Relaxed structures: RbCaI3

In RbCaI3, every Rb atom was replaced by Na or Cs. Each began in the structure of RbCaI3, and the atoms and the lattice relaxed within its symmetry.

CsCaI3 (Pnma), relaxed in PBEsol (VASP):
{"group": "Pnma", "cell": {"a": 10.487, "b": 4.64, "c": 17.449}, "sites": [["Ca", "4c", 0.1611, 0.75, 0.9426], ["Cs", "4c", 0.0678, 0.25, 0.6732], ["I", "4c", 0.0282, 0.75, 0.1043], ["I", "4c", 0.1679, 0.75, 0.5034], ["I", "4c", 0.2144, 0.25, 0.2864]]}

CsCaI3 (Pnma), held on the lattice of RbCaI3, relaxed in PBEsol (VASP):
{"group": "Pnma", "cell": {"a": 10.319, "b": 4.605, "c": 17.011}, "sites": [["Ca", "4c", 0.1606, 0.75, 0.9411], ["Cs", "4c", 0.0722, 0.25, 0.6724], ["I", "4c", 0.0306, 0.75, 0.1071], ["I", "4c", 0.1665, 0.75, 0.5031], ["I", "4c", 0.2084, 0.25, 0.2838]]}
